Trigonal In5BAlP7 from first principles

This crystal was modelled from In5GaAlP7 (R3m; itself made from InP by substitution) by replacing Ga by B.

VASP relaxed the cell in r2SCAN, with PBE PAW potentials (B, Al, P, In_d), a 520 eV cutoff, Gaussian smearing of 0.1 eV. A copy was also relaxed with PBEsol (VASP) and the machine-learned potential PET-MAD-S 1.6.

Computing times, on virtual CPUs of a shared Intel Xeon server
Method | k-points | One run
r2SCAN (VASP) | 9×9×9 | 4.8 min on 16 CPUs
PBEsol (VASP) | 9×9×9 | 3.5 min on 8 CPUs
PET-MAD-S 1.6 | n/a | under 1 s on 1 CPU
One run is the wall time to compute the 14-atom cell from scratch, at fixed geometry with those k-points, plus any analysis of its bands, orbitals and charges, which differs between methods.

A machine-learned potential finds that this structure, once disturbed, distorts and gains at least 55 meV per atom. The formation energy's elemental references include orthorhombic P.

The crystal is trigonal (R3m). Its primitive cell in POSCAR format:
In5BAlP7
1.0
4.0136 0 0
2.0068 3.4759 0
0 -2.3172 23.081
Al P B In
1 7 1 5
Direct
0.5686 0.8628 0.2942
0.9631 0.0738 0.1107
0.2457 0.5086 0.2628
0.5347 0.9305 0.3958
0.8174 0.3651 0.5477
0.1141 0.7717 0.6576
0.3972 0.2056 0.8084
0.6801 0.6397 0.9596
0.1421 0.7158 0.5737
0.9997 0.0007 0.001
0.2826 0.4349 0.1523
0.8542 0.2916 0.4374
0.4337 0.1325 0.6988
0.7167 0.5666 0.8499

At 0 K, PET-MAD-S 1.6 finds it unstable, with imaginary vibration in a supercell of 56 atoms (down to 141i cm⁻¹).

Band gap (eV): r2SCAN gives 0.10, PBEsol gives 0.00
Formation energy (eV/atom): r2SCAN gives −0.234, PBEsol gives −0.092, PET-MAD-S 1.6 gives −0.240
Volume per atom (Å³): r2SCAN gives 23.00, PBEsol gives 22.70, PET-MAD-S 1.6 gives 22.94
Bulk modulus (GPa): PET-MAD-S 1.6 gives 73

The r2SCAN gap is so narrow that the bands may be crossed or inverted.